Be2Zn2Te3Se (C2)

This crystal was built from BeZnTe2 (I-42d) by replacing 25% of the Te by Se in an ordered pattern.

How was it computed?
HSE06: hybrid DFT (our DFT code), gave the structure
r2SCAN: meta-GGA DFT (our DFT code), relaxed for itself
PET-MAD-S 1.6: machine-learned potential, relaxed for itself

Computing times, on virtual CPUs of a shared AMD EPYC server
Method | k-points | One run
HSE06 (our DFT code) | 4×4×4 | 1.7 min on 2 CPUs
r2SCAN (our DFT code) | 6×6×6 | 2.2 min on 1 CPU
SCAN (GPAW) | 6×6×6 | not given
PET-MAD-S 1.6 | n/a | under 1 s on 1 CPU
One run is the wall time to compute the 8-atom cell from scratch, at fixed geometry with those k-points, plus any analysis of its bands, orbitals and charges, which differs between methods. Semilocal runs correct the energies, forces and stresses of HSE06 (our DFT code) for a coarse k-mesh, and a single run's time leaves them out.

Spin-orbit coupling is left out of the properties listed below, though the crystal holds Te.

Where are the atoms?
Monoclinic, C2 (No. 5), with a = 12.754 Å, b = 5.798 Å, c = 5.790 Å, β = 116.5°
Be 4c (0.1192, 0.362, 0.384)
Zn 4c (0.3790, 0.389, 0.140)
Se 2b (0, 0.156, 1/2)
Te 4c (0.2501, 0.124, 0.280), 2a (0, 0.594, 0)

Be has 1 Se at 2.26 and 3 Te at 2.44 to 2.46 Å; Zn has 1 Se at 2.50 and 3 Te at 2.63 to 2.66 Å.

What does the calculation predict?
Property | HSE06 | r2SCAN | PET-MAD-S 1.6
Band gap (eV) | 2.70 | 2.34 | n/a
Formation energy (eV/atom) | −0.619 | −0.586 | −0.613
Volume per atom (Å³) | 23.96 | 23.93 | 23.93
Bulk modulus (GPa) | n/a | n/a | 54
Harmonic-mean electron mass (m_e) | n/a | 0.301 | n/a
Harmonic-mean hole mass (m_e) | n/a | 0.30 | n/a

In HSE06 the gap is direct. Local-orbital PBEsol+D3 in the program GPAW disagrees on the harmonic-mean electron mass, giving 0.195 m_e.

What is known of its stability?
At 0 K, HSE06 finds no imaginary vibration at the zone centre. Its HSE06 energy of mixing from BeZnTe2 and BeZnSe2 in the I-42d structure is +16 meV/atom.